BaSr2Mg2In2 (R-3m)

The starting structure is a calculated one from the Alexandria database (agm004553877).

Structure relaxed by r2SCAN in our DFT code. Also run on that structure: the hybrid HSE06 (our DFT code). Relaxed separately: PBEsol (our DFT code) and the machine-learned potential PET-MAD-S 1.6.

Computing times, on virtual CPUs of a shared AMD EPYC server
Method | k-points | One run
r2SCAN (our DFT code) | 8×8×8 | 82 s on 1 CPU
r2SCAN (VASP) | 8×8×8 | not given
PBEsol (our DFT code) | 8×8×8 | 48 s on 1 CPU
r2SCAN-L (VASP) | 8×8×8 | not given
r2SCAN+SOC (our DFT code) | 8×8×8 | 96 s on 2 CPUs
HSE06 (our DFT code) | 8×8×8 | 90 s on 16 CPUs
PET-MAD-S 1.6 | n/a | under 1 s on 1 CPU
One run is the wall time to compute the 7-atom cell from scratch, at fixed geometry with those k-points, plus any analysis of its bands, orbitals and charges, which differs between methods.

HSE06 tends to make a metal's bands too wide and its moments too large, so a GGA is often nearer to measurement. The density of states is a broadened average over interpolated bands, and can be 20% or more from the value at the Fermi level itself.

Property | Method and value
Formation energy (eV/atom) | r2SCAN gives −0.354, PBEsol gives −0.279, PET-MAD-S 1.6 gives −0.363
Volume per atom (Å³) | r2SCAN gives 36.17, PBEsol gives 34.36, PET-MAD-S 1.6 gives 35.64
Bulk modulus (GPa) | PBEsol gives 23, PET-MAD-S 1.6 gives 23
Density of states at E_F (states/eV per atom) | r2SCAN gives 0.42, HSE06 gives 0.30, PBEsol gives 0.67
Shear modulus (GPa) | PBEsol gives 17, PET-MAD-S 1.6 gives 16
Debye temperature from elasticity (K) | PBEsol gives 204, PET-MAD-S 1.6 gives 203
Highest phonon at Γ (cm⁻¹) | PBEsol gives 209, PET-MAD-S 1.6 gives 203

It has no band gap in r2SCAN. It has none in HSE06 either.

At 0 K, PBEsol finds no imaginary vibration at the zone centre, though PET-MAD-S 1.6 finds a vibration that is very soft or unstable.

data_BaSr2Mg2In2
_symmetry_space_group_name_H-M 'R-3m'
_symmetry_Int_Tables_number 166
_cell_length_a 5.229
_cell_length_b 5.229
_cell_length_c 32.076
_cell_angle_alpha 90
_cell_angle_beta 90
_cell_angle_gamma 120
loop_
_atom_site_label
_atom_site_fract_x
_atom_site_fract_y
_atom_site_fract_z
Mg1 0 0 0.4073
Sr1 0 0 0.1287
In1 0 0 0.2535
Ba1 0 0 0